Relaxed structures: Hf4N3

Biaxial strain was applied to Hf4N3 in the (001) plane. Positive strain is tensile. The atoms and the rest of the lattice relaxed, so that the only stress is the imposed one.

Hf4N3 (I4/mmm), -1% biaxial strain in the (001) plane, relaxed in r2SCAN:
{"group": "I4/mmm", "cell": {"a": 4.47, "c": 9.152}, "sites": [["Hf", "4c", 0, 0.5, 0], ["Hf", "4e", 0, 0, 0.2604], ["N", "2b", 0, 0, 0.5], ["N", "4d", 0, 0.5, 0.25]]}

Hf4N3 (I4/mmm), -1% biaxial strain in the (001) plane, relaxed in PBEsol:
{"group": "I4/mmm", "cell": {"a": 4.445, "c": 9.094}, "sites": [["Hf", "4c", 0, 0.5, 0], ["Hf", "4e", 0, 0, 0.2615], ["N", "2b", 0, 0, 0.5], ["N", "4d", 0, 0.5, 0.25]]}

Hf4N3 (I4/mmm), -0.5% biaxial strain in the (001) plane, relaxed in r2SCAN:
{"group": "I4/mmm", "cell": {"a": 4.493, "c": 9.119}, "sites": [["Hf", "4c", 0, 0.5, 0], ["Hf", "4e", 0, 0, 0.2602], ["N", "2b", 0, 0, 0.5], ["N", "4d", 0, 0.5, 0.25]]}

Hf4N3 (I4/mmm), -0.5% biaxial strain in the (001) plane, relaxed in PBEsol:
{"group": "I4/mmm", "cell": {"a": 4.468, "c": 9.065}, "sites": [["Hf", "4c", 0, 0.5, 0], ["Hf", "4e", 0, 0, 0.2612], ["N", "2b", 0, 0, 0.5], ["N", "4d", 0, 0.5, 0.25]]}

Hf4N3 (I4/mmm), +0.5% biaxial strain in the (001) plane, relaxed in r2SCAN:
{"group": "I4/mmm", "cell": {"a": 4.538, "c": 9.057}, "sites": [["Hf", "4c", 0, 0.5, 0], ["Hf", "4e", 0, 0, 0.2597], ["N", "2b", 0, 0, 0.5], ["N", "4d", 0, 0.5, 0.25]]}

Hf4N3 (I4/mmm), +0.5% biaxial strain in the (001) plane, relaxed in PBEsol:
{"group": "I4/mmm", "cell": {"a": 4.513, "c": 9.008}, "sites": [["Hf", "4c", 0, 0.5, 0], ["Hf", "4e", 0, 0, 0.2607], ["N", "2b", 0, 0, 0.5], ["N", "4d", 0, 0.5, 0.25]]}

Hf4N3 (I4/mmm), +1% biaxial strain in the (001) plane, relaxed in r2SCAN:
{"group": "I4/mmm", "cell": {"a": 4.56, "c": 9.026}, "sites": [["Hf", "4c", 0, 0.5, 0], ["Hf", "4e", 0, 0, 0.2594], ["N", "2b", 0, 0, 0.5], ["N", "4d", 0, 0.5, 0.25]]}

Hf4N3 (I4/mmm), +1% biaxial strain in the (001) plane, relaxed in PBEsol:
{"group": "I4/mmm", "cell": {"a": 4.535, "c": 8.981}, "sites": [["Hf", "4c", 0, 0.5, 0], ["Hf", "4e", 0, 0, 0.2604], ["N", "2b", 0, 0, 0.5], ["N", "4d", 0, 0.5, 0.25]]}

Hf4N3 (I4/mmm), +1% biaxial strain in the (001) plane, relaxed in r2SCAN+D3(BJ):
{"group": "I4/mmm", "cell": {"a": 4.546, "c": 9.001}, "sites": [["Hf", "4c", 0, 0.5, 0], ["Hf", "4e", 0, 0, 0.2591], ["N", "2b", 0, 0, 0.5], ["N", "4d", 0, 0.5, 0.25]]}

Hf4N3 (I4/mmm), +1% biaxial strain in the (001) plane, other dimensions held, relaxed in r2SCAN:
{"group": "I4/mmm", "cell": {"a": 4.56, "c": 9.088}, "sites": [["Hf", "4c", 0, 0.5, 0], ["Hf", "4e", 0, 0, 0.2601], ["N", "2b", 0, 0, 0.5], ["N", "4d", 0, 0.5, 0.25]]}

Hf4N3 (I4/mmm), +1% biaxial strain in the (001) plane, other dimensions held, relaxed in PBEsol:
{"group": "I4/mmm", "cell": {"a": 4.535, "c": 9.036}, "sites": [["Hf", "4c", 0, 0.5, 0], ["Hf", "4e", 0, 0, 0.2611], ["N", "2b", 0, 0, 0.5], ["N", "4d", 0, 0.5, 0.25]]}
